Relaxed structures: InAlN2

In InAlN2, every In atom was replaced by Sc or Ga. Each began in the structure of InAlN2, and the atoms and the lattice relaxed within its symmetry.

InAlN2 (P3m1), relaxed in PBEsol (VASP):
{"group": "P3m1", "cell": {"a": 3.315, "c": 10.852}, "sites": [["Al", "1a", 0, 0, 0.2387], ["Al", "1c", "2/3", "1/3", 0.0154], ["In", "1a", 0, 0, 0.7647], ["In", "1c", "2/3", "1/3", 0.4887], ["N", "1a", 0, 0, 0.4112], ["N", "1a", 0, 0, 0.9663], ["N", "1c", "2/3", "1/3", 0.1889], ["N", "1c", "2/3", "1/3", 0.6862]]}

InAlN2 (P3m1), relaxed in revTPSS (VASP):
{"group": "P3m1", "cell": {"a": 3.323, "c": 10.945}, "sites": [["Al", "1a", 0, 0, 0.2381], ["Al", "1c", "2/3", "1/3", 0.0163], ["In", "1a", 0, 0, 0.7664], ["In", "1c", "2/3", "1/3", 0.4885], ["N", "1a", 0, 0, 0.4088], ["N", "1a", 0, 0, 0.968], ["N", "1c", "2/3", "1/3", 0.1883], ["N", "1c", "2/3", "1/3", 0.6856]]}

ScAlN2 (P3m1), relaxed in revTPSS (VASP):
{"group": "P3m1", "cell": {"a": 3.323, "c": 10.46}, "sites": [["Al", "1a", 0, 0, 0.2396], ["Al", "1c", "2/3", "1/3", 0.0126], ["N", "1a", 0, 0, 0.4195], ["N", "1a", 0, 0, 0.9642], ["N", "1c", "2/3", "1/3", 0.194], ["N", "1c", "2/3", "1/3", 0.6886], ["Sc", "1a", 0, 0, 0.7574], ["Sc", "1c", "2/3", "1/3", 0.4841]]}

GaAlN2 (P3m1), relaxed in revTPSS (VASP):
{"group": "P3m1", "cell": {"a": 3.157, "c": 10.215}, "sites": [["Al", "1a", 0, 0, 0.2466], ["Al", "1c", "2/3", "1/3", 0.0034], ["Ga", "1a", 0, 0, 0.7539], ["Ga", "1c", "2/3", "1/3", 0.4974], ["N", "1a", 0, 0, 0.4323], ["N", "1a", 0, 0, 0.9473], ["N", "1c", "2/3", "1/3", 0.1895], ["N", "1c", "2/3", "1/3", 0.6897]]}

GaAlN2 (P3m1), held on the lattice of InAlN2, relaxed in PBEsol (VASP):
{"group": "P3m1", "cell": {"a": 3.315, "c": 10.852}, "sites": [["Al", "1a", 0, 0, 0.2474], ["Al", "1c", "2/3", "1/3", 0.0036], ["Ga", "1a", 0, 0, 0.7533], ["Ga", "1c", "2/3", "1/3", 0.4974], ["N", "1a", 0, 0, 0.4329], ["N", "1a", 0, 0, 0.9465], ["N", "1c", "2/3", "1/3", 0.1891], ["N", "1c", "2/3", "1/3", 0.6899]]}

GaAlN2 (P3m1), held on the lattice of InAlN2, relaxed in revTPSS (VASP):
{"group": "P3m1", "cell": {"a": 3.324, "c": 10.945}, "sites": [["Al", "1a", 0, 0, 0.2471], ["Al", "1c", "2/3", "1/3", 0.0041], ["Ga", "1a", 0, 0, 0.7536], ["Ga", "1c", "2/3", "1/3", 0.497], ["N", "1a", 0, 0, 0.4318], ["N", "1a", 0, 0, 0.9476], ["N", "1c", "2/3", "1/3", 0.1891], ["N", "1c", "2/3", "1/3", 0.6897]]}
